Relaxed structures: Zn2P2O7

In Zn2P2O7, a fraction x of the Zn atoms was replaced by Cd. Every composition used one cell of 11 atoms with 2 of these sites, and the atoms and the lattice relaxed.

ZnCdP2O7 (C2), relaxed in PBE (VASP):
{"group": "C2", "cell": {"a": 6.741, "b": 8.681, "c": 4.59, "beta": 101.94}, "sites": [["Cd", "2a", 0, 0.2979, 0], ["O", "2b", 0, 0.0472, 0.5], ["O", "4c", 0.1328, 0.4977, 0.2934], ["O", "4c", 0.1944, 0.8477, 0.2445], ["O", "4c", 0.248, 0.1392, 0.2147], ["P", "4c", 0.212, 0.0014, 0.4105], ["Zn", "2a", 0, 0.6828, 0]]}
